Relaxed structures: MnInAl

In MnInAl, every Al atom was replaced by Si, Cd or Sn. Each began in the structure of MnInAl, and the atoms and the lattice relaxed within its symmetry.

MnInAl (Pmmm), spin-polarized, relaxed in HSE06:
{"group": "Pmmm", "cell": {"a": 4.681, "b": 4.697, "c": 5.736}, "sites": [["Al", "1b", 0.5, 0, 0], ["Al", "1g", 0, 0.5, 0.5], ["In", "1d", 0.5, 0, 0.5], ["In", "1e", 0, 0.5, 0], ["Mn", "2q", 0, 0, 0.2496]]}

MnInCd (Pmmm), spin-polarized, relaxed in r2SCAN:
{"group": "Pmmm", "cell": {"a": 4.764, "b": 4.765, "c": 5.953}, "sites": [["Cd", "1d", 0.5, 0, 0.5], ["Cd", "1e", 0, 0.5, 0], ["In", "1b", 0.5, 0, 0], ["In", "1g", 0, 0.5, 0.5], ["Mn", "2q", 0, 0, 0.2488]]}

MnInCd (Pmmm), spin-polarized, relaxed in HSE06:
{"group": "Pmmm", "cell": {"a": 4.856, "b": 4.867, "c": 6.042}, "sites": [["Cd", "1d", 0.5, 0, 0.5], ["Cd", "1e", 0, 0.5, 0], ["In", "1b", 0.5, 0, 0], ["In", "1g", 0, 0.5, 0.5], ["Mn", "2q", 0, 0, 0.2489]]}

MnInCd (Pmmm), held on the lattice of MnInAl, spin-polarized, relaxed in PBEsol:
{"group": "Pmmm", "cell": {"a": 4.42, "b": 4.42, "c": 5.513}, "sites": [["Cd", "1b", 0.5, 0, 0], ["Cd", "1g", 0, 0.5, 0.5], ["In", "1d", 0.5, 0, 0.5], ["In", "1e", 0, 0.5, 0], ["Mn", "2q", 0, 0, 0.2496]]}

MnInCd (Pmmm), held on the lattice of MnInAl, spin-polarized, relaxed in HSE06:
{"group": "Pmmm", "cell": {"a": 4.68, "b": 4.696, "c": 5.739}, "sites": [["Cd", "1b", 0.5, 0, 0], ["Cd", "1g", 0, 0.5, 0.5], ["In", "1d", 0.5, 0, 0.5], ["In", "1e", 0, 0.5, 0], ["Mn", "2q", 0, 0, 0.2495]]}
